Relaxed structures: Fe2BiAsO6

In Fe2BiAsO6, the spins of the Fe atoms were started parallel, alternating in sign from one plane of Fe to the next, or absent. Indices refer to the conventional cell of the ordered crystal (R3). The atoms, the lattice and the sizes of the moments relaxed in each state.

Fe2BiAsO6 (R3), spins ferromagnetic, relaxed in PBEsol (VASP):
{"group": "R3", "cell": {"a": 5.406, "c": 13.865}, "sites": [["As", "3a", 0, 0, 0.5281], ["Bi", "3a", 0, 0, 0.9944], ["Fe", "3a", 0, 0, 0.203], ["Fe", "3a", 0, 0, 0.7312], ["O", "9b", 0.1274, 0.7707, 0.7878], ["O", "9b", 0.1284, 0.3523, 0.2779]]}

Fe2BiAsO6 (R3), spins alternating (10-11) planes, relaxed in PBEsol (VASP):
{"group": "R3", "cell": {"a": 5.496, "c": 13.982}, "sites": [["As", "3a", 0, 0, 0.5297], ["Bi", "3a", 0, 0, 0.999], ["Fe", "3a", 0, 0, 0.2096], ["Fe", "3a", 0, 0, 0.7314], ["O", "9b", 0.1068, 0.7537, 0.7828], ["O", "9b", 0.1231, 0.3614, 0.2786]]}

Fe2BiAsO6 (R3), no spin, relaxed in PBEsol (VASP):
{"group": "R3", "cell": {"a": 5.326, "c": 12.999}, "sites": [["As", "3a", 0, 0, 0.4839], ["Bi", "3a", 0, 0, 0.0128], ["Fe", "3a", 0, 0, 0.2757], ["Fe", "3a", 0, 0, 0.7886], ["O", "9b", 0.0153, 0.5933, 0.5446], ["O", "9b", 0.0277, 0.4496, 0.0504]]}
